Computed properties of Hf2TiRu3Fe3Sn3 (Imm2)

This crystal was derived from TiRuFeGe (F-43m) by replacing 66.7% of the Ti by Hf in an ordered pattern, then replacing Ge by Sn.

The geometry is from r2SCAN (our DFT code, 500 eV cutoff) under symmetry constraints. Single-point runs followed with the hybrid HSE06 (VASP). Values from PBEsol (our DFT code) and the machine-learned potential SevenNet-0 follow a separate relaxation.

Computing times, on virtual CPUs of a shared AMD EPYC server
Method | k-points | One run
r2SCAN (our DFT code) | 7×7×7 | 3.4 min on 1 CPU
PBEsol (our DFT code) | 7×7×7 | 2.2 min on 1 CPU
r2SCAN (our DFT code, second run) | 7×7×7 | 2.2 min on 1 CPU
SCAN+rVV10 (VASP) | 7×7×7 | not given
HSE06 (VASP) | 4×4×4 | not given
SevenNet-0 | n/a | under 1 s on 1 CPU
One run is the wall time to compute the 12-atom cell from scratch, at fixed geometry with those k-points, plus any analysis of its bands, orbitals and charges, which differs between methods.

The properties listed below are for a state with no moment on Fe. The density of states is a broadened average over interpolated bands, and can be 20% or more from the value at the Fermi level itself.

The crystal is orthorhombic (Imm2). Its primitive cell in extended XYZ format, in Å:
12
Lattice="3.1239 -2.209 -2.209 0 4.419 -4.419 3.1229 2.2077 6.6267" pbc="T T T"
Hf 0.006 0.005 0.004
Hf 3.117 2.204 2.204
Ti 3.124 2.209 -2.209
Fe 1.583 2.209 -4.388
Fe 4.664 -0.032 2.21
Fe 1.562 2.239 -0.031
Sn 6.246 2.211 2.204
Sn 3.124 4.422 -0.004
Sn 3.124 -0.008 0.007
Ru 1.586 0.035 -2.21
Ru 4.661 2.209 -0.036
Ru 1.562 4.386 -2.177

At 0 K, r2SCAN finds no imaginary vibration at the zone centre.

Property | r2SCAN | HSE06 | PBEsol | SevenNet-0
Band gap (eV) | 0.22 | 1.20 | 0.00 | n/a
Formation energy (eV/atom) | −0.331 | n/a | −0.438 | −0.399
Volume per atom (Å³) | 15.24 | n/a | 15.01 | 15.64
Bulk modulus (GPa) | n/a | n/a | 209 | 152
Density of states within 0.4 eV of E_F (states/eV per atom) | n/a | n/a | 0.37 | n/a
Shear modulus (GPa) | n/a | n/a | 110 | 23